Relaxed structures: CrMn2Co

Biaxial strain was applied to CrMn2Co in the (110) plane. Positive strain is tensile. The atoms and the rest of the lattice relaxed, so that the only stress is the imposed one.

CrMn2Co (Fm-3m), spin-polarized, relaxed in PBEsol (VASP) (doubtful):
{"group": "Fm-3m", "cell": {"a": 5.632}, "sites": [["Co", "4b", 0, 0, 0.5], ["Cr", "4a", 0, 0, 0], ["Mn", "8c", 0.25, 0.25, 0.25]]}

CrMn2Co (Fm-3m), spin-polarized, relaxed in LDA (our DFT code) (doubtful):
{"group": "Fm-3m", "cell": {"a": 5.543}, "sites": [["Co", "4b", 0, 0, 0.5], ["Cr", "4a", 0, 0, 0], ["Mn", "8c", 0.25, 0.25, 0.25]]}

CrMn2Co (Fm-3m), +0.8% biaxial strain in the (110) plane, spin-polarized, relaxed in PBEsol (VASP) (doubtful):
{"group": "Immm", "cell": {"a": 3.962, "b": 4.014, "c": 5.677}, "sites": [["Co", "2c", 0, 0, 0.5], ["Cr", "2a", 0, 0, 0], ["Mn", "4j", 0, 0.5, 0.2504]]}

CrMn2Co (Fm-3m), +0.8% biaxial strain in the (110) plane, spin-polarized, relaxed in LDA (our DFT code) (doubtful):
{"group": "Immm", "cell": {"a": 3.896, "b": 3.951, "c": 5.587}, "sites": [["Co", "2c", 0, 0, 0.5], ["Cr", "2a", 0, 0, 0], ["Mn", "4j", 0, 0.5, 0.2506]]}

CrMn2Co (Fm-3m), +0.8% biaxial strain in the (110) plane, spin-polarized, relaxed in r2SCAN (our DFT code) (doubtful):
{"group": "Immm", "cell": {"a": 4.191, "b": 4.223, "c": 5.927}, "sites": [["Co", "2c", 0, 0, 0.5], ["Cr", "2a", 0, 0, 0], ["Mn", "4j", 0, 0.5, 0.2488]]}

CrMn2Co (Fm-3m), +1.6% biaxial strain in the (110) plane, spin-polarized, relaxed in PBEsol (VASP) (doubtful):
{"group": "Immm", "cell": {"a": 3.942, "b": 4.046, "c": 5.722}, "sites": [["Co", "2c", 0, 0, 0.5], ["Cr", "2a", 0, 0, 0], ["Mn", "4j", 0, 0.5, 0.2509]]}

CrMn2Co (Fm-3m), +1.6% biaxial strain in the (110) plane, spin-polarized, relaxed in LDA (our DFT code) (doubtful):
{"group": "Immm", "cell": {"a": 3.872, "b": 3.982, "c": 5.631}, "sites": [["Co", "2c", 0, 0, 0.5], ["Cr", "2a", 0, 0, 0], ["Mn", "4j", 0, 0.5, 0.2512]]}

CrMn2Co (Fm-3m), +2.4% biaxial strain in the (110) plane, spin-polarized, relaxed in PBEsol (VASP) (doubtful):
{"group": "Immm", "cell": {"a": 3.92, "b": 4.078, "c": 5.767}, "sites": [["Co", "2c", 0, 0, 0.5], ["Cr", "2a", 0, 0, 0], ["Mn", "4j", 0, 0.5, 0.2514]]}

CrMn2Co (Fm-3m), +2.4% biaxial strain in the (110) plane, spin-polarized, relaxed in LDA (our DFT code) (doubtful):
{"group": "Immm", "cell": {"a": 3.847, "b": 4.013, "c": 5.676}, "sites": [["Co", "2c", 0, 0, 0.5], ["Cr", "2a", 0, 0, 0], ["Mn", "4j", 0, 0.5, 0.2519]]}

CrMn2Co (Fm-3m), +2.4% biaxial strain in the (110) plane, spin-polarized, relaxed in r2SCAN (our DFT code) (doubtful):
{"group": "Immm", "cell": {"a": 4.155, "b": 4.258, "c": 6.021}, "sites": [["Co", "2c", 0, 0, 0.5], ["Cr", "2a", 0, 0, 0], ["Mn", "4j", 0, 0.5, 0.2463]]}

CrMn2Co (Fm-3m), +2.4% biaxial strain in the (110) plane, other dimensions held, spin-polarized, relaxed in PBEsol (VASP) (doubtful):
{"group": "Immm", "cell": {"a": 3.982, "b": 4.078, "c": 5.767}, "sites": [["Co", "2c", 0, 0, 0.5], ["Cr", "2a", 0, 0, 0], ["Mn", "4j", 0, 0.5, 0.2508]]}

CrMn2Co (Fm-3m), +2.4% biaxial strain in the (110) plane, other dimensions held, spin-polarized, relaxed in LDA (our DFT code) (doubtful):
{"group": "Immm", "cell": {"a": 3.919, "b": 4.013, "c": 5.676}, "sites": [["Co", "2c", 0, 0, 0.5], ["Cr", "2a", 0, 0, 0], ["Mn", "4j", 0, 0.5, 0.251]]}

CrMn2Co (Fm-3m), +2.4% biaxial strain in the (110) plane, other dimensions held, spin-polarized, relaxed in r2SCAN (our DFT code) (doubtful):
{"group": "Immm", "cell": {"a": 4.158, "b": 4.258, "c": 6.021}, "sites": [["Co", "2c", 0, 0, 0.5], ["Cr", "2a", 0, 0, 0], ["Mn", "4j", 0, 0.5, 0.2462]]}
